Relaxed structures: Li2AgInCl6

In Li2AgInCl6, one In atom in 4 was replaced by Sn, Hg or Pb. All runs used one cell of 40 atoms, in which the atoms and the lattice relaxed.

Li2AgInCl6 (R3), relaxed in PBE0:
{"group": "R3", "cell": {"a": 6.531, "c": 17.926}, "sites": [["Ag", "3a", 0, 0, 0.7938], ["Cl", "9b", 0.0041, 0.346, 0.58], ["Cl", "9b", 0.0498, 0.6999, 0.0751], ["In", "3a", 0, 0, 0.3173], ["Li", "3a", 0, 0, 0.0004], ["Li", "3a", 0, 0, 0.5135]]}

Li2AgInCl6 (R3), relaxed in HSE06:
{"group": "R3", "cell": {"a": 6.54, "c": 17.947}, "sites": [["Ag", "3a", 0, 0, 0.7925], ["Cl", "9b", 0.0038, 0.346, 0.5802], ["Cl", "9b", 0.05, 0.7001, 0.0752], ["In", "3a", 0, 0, 0.3174], ["Li", "3a", 0, 0, 0.0004], ["Li", "3a", 0, 0, 0.5141]]}

Sn substituting for In in Li2AgInCl6 (R3), 1 in 4, spin-polarized, relaxed in r2SCAN:
{"group": "R3", "cell": {"a": 13.034, "c": 17.92}, "sites": [["Ag", "3a", 0, 0, 0.2012], ["Ag", "9b", 0.166, 0.8319, 0.533], ["Cl", "9b", 0.0007, 0.8306, 0.4208], ["Cl", "9b", 0.0026, 0.3387, 0.0869], ["Cl", "9b", 0.0051, 0.8414, 0.0881], ["Cl", "9b", 0.0228, 0.6735, 0.9262], ["Cl", "9b", 0.023, 0.1743, 0.9249], ["Cl", "9b", 0.1518, 0.4772, 0.9247], ["Cl", "9b", 0.1611, 0.0142, 0.5903], ["Cl", "9b", 0.1625, 0.6762, 0.4238], ["In", "9b", 0.0004, 0.4998, 0.6824], ["Li", "3a", 0, 0, 0.4862], ["Li", "3a", 0, 0, 0.9993], ["Li", "9b", 0.003, 0.5014, 0.9998], ["Li", "9b", 0.1672, 0.8307, 0.8218], ["Sn", "3a", 0, 0, 0.6838]]}

Sn substituting for In in Li2AgInCl6 (R3), 1 in 4, spin-polarized, relaxed in PBEsol:
{"group": "R3", "cell": {"a": 12.905, "c": 17.731}, "sites": [["Ag", "3a", 0, 0, 0.2014], ["Ag", "9b", 0.1659, 0.8316, 0.5325], ["Cl", "9b", 0.0019, 0.3399, 0.087], ["Cl", "9b", 0.0031, 0.8315, 0.421], ["Cl", "9b", 0.0042, 0.8427, 0.0886], ["Cl", "9b", 0.021, 0.6726, 0.9253], ["Cl", "9b", 0.0221, 0.1743, 0.9237], ["Cl", "9b", 0.153, 0.4783, 0.9234], ["Cl", "9b", 0.1616, 0.0124, 0.5886], ["Cl", "9b", 0.1636, 0.6791, 0.4252], ["In", "9b", 0.0004, 0.5002, 0.6828], ["Li", "3a", 0, 0, 0.4883], ["Li", "3a", 0, 0, 0.9999], ["Li", "9b", 0.0028, 0.5004, 0.0001], ["Li", "9b", 0.1669, 0.8308, 0.8235], ["Sn", "3a", 0, 0, 0.6841]]}

Sn substituting for In in Li2AgInCl6 (R3), 1 in 4, spin-polarized, relaxed in PBE0:
{"group": "R3", "cell": {"a": 13.102, "c": 17.976}, "sites": [["Ag", "3a", 0, 0, 0.2097], ["Ag", "9b", 0.1666, 0.8305, 0.5387], ["Cl", "9b", 0.0017, 0.3299, 0.4189], ["Cl", "9b", 0.0058, 0.8411, 0.0869], ["Cl", "9b", 0.0252, 0.6742, 0.926], ["Cl", "9b", 0.0257, 0.175, 0.9247], ["Cl", "9b", 0.1499, 0.4745, 0.9243], ["Cl", "9b", 0.1598, 0.0148, 0.5904], ["Cl", "9b", 0.1635, 0.6763, 0.4224], ["Cl", "9b", 0.1635, 0.6669, 0.0861], ["In", "9b", 0.0005, 0.5, 0.6825], ["Li", "3a", 0, 0, 0.4833], ["Li", "3a", 0, 0, 0.9999], ["Li", "9b", 0.0029, 0.5013, 0.0002], ["Li", "9b", 0.1666, 0.8298, 0.8196], ["Sn", "3a", 0, 0, 0.6835]]}

Sn substituting for In in Li2AgInCl6 (R3), 1 in 4, spin-polarized, relaxed in HSE06:
{"group": "R3", "cell": {"a": 13.116, "c": 18.0}, "sites": [["Ag", "3a", 0, 0, 0.2101], ["Ag", "9b", 0.1667, 0.8304, 0.5388], ["Cl", "9b", 0.0015, 0.3298, 0.4189], ["Cl", "9b", 0.0059, 0.841, 0.0869], ["Cl", "9b", 0.0251, 0.6741, 0.9261], ["Cl", "9b", 0.0257, 0.175, 0.9249], ["Cl", "9b", 0.15, 0.4745, 0.9244], ["Cl", "9b", 0.1597, 0.0145, 0.5905], ["Cl", "9b", 0.1635, 0.667, 0.0861], ["Cl", "9b", 0.1638, 0.6765, 0.4225], ["In", "9b", 0.0006, 0.5, 0.6824], ["Li", "3a", 0, 0, 0.4829], ["Li", "3a", 0, 0, 0.9999], ["Li", "9b", 0.0029, 0.5012, 0.0001], ["Li", "9b", 0.1666, 0.8298, 0.8192], ["Sn", "3a", 0, 0, 0.6834]]}

Hg substituting for In in Li2AgInCl6 (R3), 1 in 4, spin-polarized, relaxed in r2SCAN:
{"group": "R3", "cell": {"a": 12.996, "c": 17.906}, "sites": [["Ag", "3a", 0, 0, 0.2018], ["Ag", "9b", 0.1656, 0.3337, 0.5249], ["Cl", "9b", 0.001, 0.3358, 0.0863], ["Cl", "9b", 0.0048, 0.8411, 0.0885], ["Cl", "9b", 0.0186, 0.6707, 0.927], ["Cl", "9b", 0.0231, 0.1747, 0.9251], ["Cl", "9b", 0.1522, 0.4763, 0.9243], ["Cl", "9b", 0.1571, 0.0005, 0.5912], ["Cl", "9b", 0.1638, 0.6827, 0.4276], ["Cl", "9b", 0.1666, 0.667, 0.0874], ["Hg", "3a", 0, 0, 0.6913], ["In", "9b", 0.1653, 0.8318, 0.0158], ["Li", "3a", 0, 0, 0.4987], ["Li", "3a", 0, 0, 0.9992], ["Li", "9b", 0.1633, 0.8283, 0.8218], ["Li", "9b", 0.1642, 0.3377, 0.3292]]}

Hg substituting for In in Li2AgInCl6 (R3), 1 in 4, spin-polarized, relaxed in PBEsol:
{"group": "R3", "cell": {"a": 12.87, "c": 17.72}, "sites": [["Ag", "3a", 0, 0, 0.202], ["Ag", "9b", 0.1658, 0.3341, 0.5245], ["Cl", "9b", 0.0012, 0.158, 0.591], ["Cl", "9b", 0.0012, 0.3373, 0.0866], ["Cl", "9b", 0.0029, 0.8342, 0.4207], ["Cl", "9b", 0.0037, 0.8422, 0.0888], ["Cl", "9b", 0.0173, 0.6701, 0.926], ["Cl", "9b", 0.0222, 0.1747, 0.924], ["Cl", "9b", 0.1532, 0.4775, 0.9231], ["Cl", "9b", 0.1653, 0.6839, 0.428], ["Hg", "3a", 0, 0, 0.6899], ["In", "9b", 0.1647, 0.8313, 0.0159], ["Li", "3a", 0, 0, 0.4996], ["Li", "3a", 0, 0, 0.9998], ["Li", "9b", 0.1633, 0.8289, 0.8234], ["Li", "9b", 0.164, 0.3368, 0.3306]]}

Hg substituting for In in Li2AgInCl6 (R3), 1 in 4, spin-polarized, relaxed in PBE0:
{"group": "R3", "cell": {"a": 13.053, "c": 17.961}, "sites": [["Ag", "3a", 0, 0, 0.2092], ["Ag", "9b", 0.1656, 0.3342, 0.5258], ["Cl", "9b", 0.0002, 0.3313, 0.4191], ["Cl", "9b", 0.0008, 0.1558, 0.5918], ["Cl", "9b", 0.0049, 0.8405, 0.0878], ["Cl", "9b", 0.02, 0.6714, 0.9273], ["Cl", "9b", 0.0246, 0.1754, 0.9255], ["Cl", "9b", 0.1506, 0.4738, 0.9245], ["Cl", "9b", 0.1662, 0.6842, 0.4272], ["Cl", "9b", 0.1668, 0.6683, 0.0867], ["Hg", "3a", 0, 0, 0.691], ["In", "9b", 0.0006, 0.502, 0.6827], ["Li", "3a", 0, 0, 0.4974], ["Li", "3a", 0, 0, 0.9992], ["Li", "9b", 0.1624, 0.8274, 0.8204], ["Li", "9b", 0.1641, 0.338, 0.3285]]}

Hg substituting for In in Li2AgInCl6 (R3), 1 in 4, spin-polarized, relaxed in HSE06:
{"group": "R3", "cell": {"a": 13.067, "c": 17.98}, "sites": [["Ag", "3a", 0, 0, 0.2096], ["Ag", "9b", 0.1656, 0.3342, 0.5257], ["Cl", "9b", 0.0002, 0.3313, 0.4191], ["Cl", "9b", 0.0013, 0.1559, 0.5918], ["Cl", "9b", 0.005, 0.8406, 0.0878], ["Cl", "9b", 0.02, 0.6715, 0.9274], ["Cl", "9b", 0.0246, 0.1755, 0.9256], ["Cl", "9b", 0.1507, 0.4738, 0.9246], ["Cl", "9b", 0.1663, 0.6843, 0.4273], ["Cl", "9b", 0.1668, 0.6685, 0.0869], ["Hg", "3a", 0, 0, 0.6911], ["In", "9b", 0.0006, 0.502, 0.6827], ["Li", "3a", 0, 0, 0.4974], ["Li", "3a", 0, 0, 0.999], ["Li", "9b", 0.1623, 0.8272, 0.8201], ["Li", "9b", 0.1641, 0.3383, 0.3282]]}

Pb substituting for In in Li2AgInCl6 (R3), 1 in 4, spin-polarized, relaxed in r2SCAN:
{"group": "R3", "cell": {"a": 13.091, "c": 18.052}, "sites": [["Ag", "3a", 0, 0, 0.3086], ["Ag", "9b", 0.0048, 0.5039, 0.1927], ["Cl", "9b", 0.0038, 0.3354, 0.4159], ["Cl", "9b", 0.0125, 0.8468, 0.0859], ["Cl", "9b", 0.0198, 0.1726, 0.9213], ["Cl", "9b", 0.0223, 0.6723, 0.9261], ["Cl", "9b", 0.1487, 0.6835, 0.4281], ["Cl", "9b", 0.1527, 0.4761, 0.922], ["Cl", "9b", 0.1618, 0.0086, 0.5858], ["Cl", "9b", 0.1649, 0.1589, 0.4157], ["In", "9b", 0.0056, 0.4998, 0.6785], ["Li", "3a", 0, 0, 0.0023], ["Li", "3a", 0, 0, 0.5008], ["Li", "9b", 0.1634, 0.3345, 0.3269], ["Li", "9b", 0.1664, 0.8173, 0.8178], ["Pb", "3a", 0, 0, 0.6952]]}

Pb substituting for In in Li2AgInCl6 (R3), 1 in 4, spin-polarized, relaxed in PBEsol (doubtful):
{"group": "R3", "cell": {"a": 12.956, "c": 17.898}, "sites": [["Ag", "3a", 0, 0, 0.3123], ["Ag", "9b", 0.0038, 0.5028, 0.1926], ["Cl", "9b", 0.0037, 0.3347, 0.4164], ["Cl", "9b", 0.0101, 0.8466, 0.0852], ["Cl", "9b", 0.0208, 0.6707, 0.925], ["Cl", "9b", 0.021, 0.1738, 0.919], ["Cl", "9b", 0.15, 0.6852, 0.4284], ["Cl", "9b", 0.1555, 0.479, 0.9221], ["Cl", "9b", 0.1622, 0.0073, 0.585], ["Cl", "9b", 0.1631, 0.1608, 0.4155], ["In", "9b", 0.0055, 0.501, 0.6785], ["Li", "3a", 0, 0, 0.001], ["Li", "3a", 0, 0, 0.5013], ["Li", "9b", 0.0001, 0.4955, 0.9953], ["Li", "9b", 0.1651, 0.8183, 0.8198], ["Pb", "3a", 0, 0, 0.6937]]}

Pb substituting for In in Li2AgInCl6 (R3), 1 in 4, spin-polarized, relaxed in HSE06:
{"group": "R3", "cell": {"a": 13.164, "c": 18.081}, "sites": [["Ag", "3a", 0, 0, 0.2877], ["Ag", "9b", 0.1668, 0.8294, 0.5392], ["Cl", "9b", 0.0013, 0.3362, 0.0828], ["Cl", "9b", 0.0088, 0.8419, 0.0843], ["Cl", "9b", 0.0255, 0.1733, 0.9223], ["Cl", "9b", 0.026, 0.6739, 0.924], ["Cl", "9b", 0.1483, 0.4721, 0.9222], ["Cl", "9b", 0.1586, 0.6804, 0.423], ["Cl", "9b", 0.1607, 0.0133, 0.5864], ["Cl", "9b", 0.1667, 0.1632, 0.4138], ["In", "9b", 0.0037, 0.5001, 0.6797], ["Li", "3a", 0, 0, 0.0038], ["Li", "3a", 0, 0, 0.4905], ["Li", "9b", 0.0022, 0.4994, 0.9968], ["Li", "9b", 0.1684, 0.8227, 0.8166], ["Pb", "3a", 0, 0, 0.6871]]}
